Relaxed structures: CaRu2O6

One point defect at a time was put into CaRu2O6: O vacancy; Ca-on-Ru antisite. The perfect cell has 27 atoms. Its lattice was held, and the atoms relaxed.

CaRu2O6 (P-31m), relaxed in vdW-DF2 (VASP):
{"group": "P-31m", "cell": {"a": 5.347, "c": 4.852}, "sites": [["Ca", "1a", 0, 0, 0], ["O", "6k", 0, 0.3748, 0.2838], ["Ru", "2d", "1/3", "2/3", 0.5]]}

CaRu2O6 (P-31m), relaxed in r2SCAN+D3(BJ)-ATM (our DFT code):
{"group": "P-31m", "cell": {"a": 5.205, "c": 4.753}, "sites": [["Ca", "1a", 0, 0, 0], ["O", "6k", 0, 0.3768, 0.2855], ["Ru", "2d", "1/3", "2/3", 0.5]]}

CaRu2O6 (P-31m), relaxed in HSE06 (our DFT code):
{"group": "P-31m", "cell": {"a": 5.174, "c": 4.86}, "sites": [["Ca", "1a", 0, 0, 0], ["O", "6k", 0, 0.377, 0.2918], ["Ru", "2d", "1/3", "2/3", 0.5]]}

CaRu2O6 (P-31m), relaxed in HISS (our DFT code):
{"group": "P-31m", "cell": {"a": 5.162, "c": 4.822}, "sites": [["Ca", "1a", 0, 0, 0], ["O", "6k", 0, 0.3786, 0.2926], ["Ru", "2d", "1/3", "2/3", 0.5]]}

A neutral O vacancy in CaRu2O6 (P-31m), 27-atom cell, spin-polarized, relaxed in r2SCAN (our DFT code):
26
Lattice="5.2108 0 4.7855 -2.6054 4.5127 4.7855 -2.6054 -4.5127 4.7855" pbc="T T T"
O -1.624 -2.866 3.447
O -1.624 2.866 3.447
O 3.207 0 3.573
Ca 5.14 0 4.734
Ca -0.034 0 4.835
O -3.274 0 6.114
O 1.646 -2.908 6.19
O -0.969 -1.746 6.152
O 1.89 0 6.153
O -0.969 1.746 6.152
O 1.646 2.908 6.19
Ru 0 -3.096 7.192
Ru -2.605 -1.512 7.161
Ru 2.609 -1.511 7.178
Ru -2.605 1.512 7.161
Ru 2.609 1.511 7.178
Ru 0 3.096 7.192
O -1.671 -2.936 8.12
O -1.671 2.936 8.12
O 1.011 -1.688 8.215
O -1.915 0 8.233
O 3.331 0 8.203
O 1.011 1.688 8.215
Ca 0.034 0 9.541
O 1.643 -2.851 10.892
O 1.643 2.851 10.892

A neutral O vacancy in CaRu2O6 (P-31m), 27-atom cell, spin-polarized, relaxed in PBEsol (our DFT code) (doubtful):
26
Lattice="5.1962 0 4.7644 -2.5981 4.5001 4.7644 -2.5981 -4.5001 4.7644" pbc="T T T"
O -1.605 -2.843 3.383
O -1.605 2.843 3.383
O 3.194 0 3.597
Ca 5.142 0 4.725
Ca -0.067 0 4.809
O 1.61 -2.886 6.148
O -0.96 -1.843 6.122
O -3.142 0 6.083
O -0.96 1.843 6.122
O 1.61 2.886 6.148
O 1.885 0 6.191
Ru -2.58 -1.525 7.116
Ru 2.586 -1.52 7.144
Ru -2.58 1.525 7.116
Ru 2.586 1.52 7.144
Ru 0.018 -3.103 7.197
Ru 0.018 3.103 7.197
O -1.673 -2.922 8.085
O -1.882 0 8.115
O 3.242 0 8.125
O -1.673 2.922 8.085
O 1.015 -1.768 8.214
O 1.015 1.768 8.214
Ca 0.041 0 9.515
O 1.6 -2.808 10.855
O 1.6 2.808 10.855

A neutral O vacancy in CaRu2O6 (P-31m), 27-atom cell, spin-polarized, relaxed in vdW-DF2 (VASP) (doubtful):
26
Lattice="5.3475 0 4.8523 -2.6737 4.631 4.8523 -2.6737 -4.631 4.8523" pbc="T T T"
O -1.665 -2.948 3.47
O -1.665 2.948 3.47
O 3.265 0 3.585
Ca 5.218 0 4.772
Ca -0.024 0 4.864
O 1.661 -2.949 6.22
O -0.969 -1.773 6.235
O -3.317 0 6.158
O -0.969 1.773 6.235
O 1.661 2.949 6.22
O 1.956 0 6.326
Ru -2.677 -1.541 7.241
Ru -2.677 1.541 7.241
Ru 0.022 -3.098 7.329
Ru 2.68 -1.562 7.284
Ru 2.68 1.562 7.284
Ru 0.022 3.098 7.329
O -1.71 -3.006 8.232
O -1.71 3.006 8.232
O -1.965 0 8.35
O 3.364 0 8.293
O 1.061 -1.817 8.42
O 1.061 1.817 8.42
Ca 0.009 0 9.694
O 1.683 -2.909 11.049
O 1.683 2.909 11.049

A neutral O vacancy in CaRu2O6 (P-31m), 27-atom cell, spin-polarized, relaxed in r2SCAN+D3(BJ)-ATM (our DFT code):
26
Lattice="5.2055 0 4.7525 -2.6027 4.5081 4.7525 -2.6027 -4.5081 4.7525" pbc="T T T"
O -1.623 -2.863 3.428
O -1.623 2.863 3.428
O 3.212 0 3.556
Ca 5.149 0 4.71
Ca -0.038 0 4.806
O 1.642 -2.905 6.14
O -0.968 -1.746 6.103
O -3.268 0 6.065
O 1.887 0 6.103
O -0.968 1.746 6.103
O 1.642 2.905 6.14
Ru 0 -3.098 7.142
Ru -2.602 -1.511 7.112
Ru 2.605 -1.509 7.127
Ru -2.602 1.511 7.112
Ru 2.605 1.509 7.127
Ru 0 3.098 7.142
O -1.669 -2.935 8.069
O 3.326 0 8.15
O -1.669 2.935 8.069
O 1.008 -1.685 8.162
O -1.917 0 8.187
O 1.008 1.685 8.162
Ca 0.033 0 9.475
O 1.641 -2.847 10.81
O 1.641 2.847 10.81

A neutral O vacancy in CaRu2O6 (P-31m), 27-atom cell, spin-polarized, relaxed in HSE06 (our DFT code):
26
Lattice="5.1742 0 4.8601 -2.5871 4.481 4.8601 -2.5871 -4.481 4.8601" pbc="T T T"
O -1.614 -2.846 3.472
O -1.614 2.846 3.472
O 3.205 0 3.6
Ca 5.093 0 4.808
Ca -0.036 0 4.907
O -3.242 0 6.23
O 1.631 -2.887 6.298
O -0.965 -1.73 6.261
O 1.879 0 6.27
O -0.965 1.73 6.261
O 1.631 2.887 6.298
Ru -0.003 -3.077 7.308
Ru -2.585 -1.503 7.27
Ru 2.582 -1.502 7.294
Ru -2.585 1.503 7.27
Ru 2.582 1.502 7.294
Ru -0.003 3.077 7.308
O -1.654 -2.916 8.239
O -1.654 2.916 8.239
O 1.009 -1.672 8.337
O -1.9 0 8.332
O 3.299 0 8.306
O 1.009 1.672 8.337
Ca 0.035 0 9.699
O 1.634 -2.828 11.09
O 1.634 2.828 11.09

A neutral Ca-on-Ru antisite in CaRu2O6 (P-31m), 27-atom cell, spin-polarized, relaxed in r2SCAN (our DFT code):
{"group": "R32", "cell": {"a": 9.025, "c": 14.357}, "sites": [["Ca", "3a", 0, 0, 0], ["Ca", "9e", 0, 0.6677, 0.5], ["O", "18f", 0.0806, 0.2081, 0.7423], ["O", "18f", 0.0877, 0.2431, 0.0795], ["O", "18f", 0.0987, 0.211, 0.399], ["Ru", "6c", 0, 0, 0.3283], ["Ru", "9d", 0, 0.335, 0]]}

A neutral Ca-on-Ru antisite in CaRu2O6 (P-31m), 27-atom cell, spin-polarized, relaxed in PBEsol (our DFT code):
{"group": "R32", "cell": {"a": 9.0, "c": 14.293}, "sites": [["Ca", "3b", 0, 0, 0.5], ["Ca", "9d", 0, 0.6706, 0], ["O", "18f", 0.0786, 0.2089, 0.2408], ["O", "18f", 0.0842, 0.2382, 0.5826], ["O", "18f", 0.0941, 0.2091, 0.8984], ["Ru", "6c", 0, 0, 0.1718], ["Ru", "9e", 0, 0.3321, 0.5]]}

A neutral Ca-on-Ru antisite in CaRu2O6 (P-31m), 27-atom cell, spin-polarized, relaxed in vdW-DF2 (VASP):
{"group": "R32", "cell": {"a": 9.262, "c": 14.557}, "sites": [["Ca", "3a", 0, 0, 0], ["Ca", "9e", 0, 0.6719, 0.5], ["O", "18f", 0.08, 0.2098, 0.7411], ["O", "18f", 0.0855, 0.2374, 0.0828], ["O", "18f", 0.0925, 0.2086, 0.3985], ["Ru", "6c", 0, 0, 0.3278], ["Ru", "9d", 0, 0.3308, 0]]}

A neutral Ca-on-Ru antisite in CaRu2O6 (P-31m), 27-atom cell, spin-polarized, relaxed in r2SCAN+D3(BJ)-ATM (our DFT code):
{"group": "R32", "cell": {"a": 9.016, "c": 14.258}, "sites": [["Ca", "3a", 0, 0, 0], ["Ca", "9e", 0, 0.6672, 0.5], ["O", "18f", 0.0806, 0.208, 0.7427], ["O", "18f", 0.0877, 0.2429, 0.0799], ["O", "18f", 0.0988, 0.2111, 0.3996], ["Ru", "6c", 0, 0, 0.3284], ["Ru", "9d", 0, 0.3351, 0]]}

A neutral Ca-on-Ru antisite in CaRu2O6 (P-31m), 27-atom cell, spin-polarized, relaxed in HSE06 (our DFT code):
{"group": "R32", "cell": {"a": 8.962, "c": 14.58}, "sites": [["Ca", "3b", 0, 0, 0.5], ["Ca", "9d", 0, 0.6695, 0], ["O", "18f", 0.0809, 0.2081, 0.2423], ["O", "18f", 0.0868, 0.5088, 0.2437], ["O", "18f", 0.1002, 0.2113, 0.8968], ["Ru", "6c", 0, 0, 0.1732], ["Ru", "9e", 0, 0.3358, 0.5]]}

A neutral Ca-on-Ru antisite in CaRu2O6 (P-31m), 27-atom cell, spin-polarized, relaxed in HISS (our DFT code):
{"group": "R32", "cell": {"a": 8.941, "c": 14.467}, "sites": [["Ca", "3a", 0, 0, 0], ["Ca", "9e", 0, 0.6693, 0.5], ["O", "18f", 0.0802, 0.2078, 0.7428], ["O", "18f", 0.0848, 0.507, 0.7431], ["O", "18f", 0.1009, 0.2111, 0.3964], ["Ru", "6c", 0, 0, 0.3269], ["Ru", "9d", 0, 0.3362, 0]]}
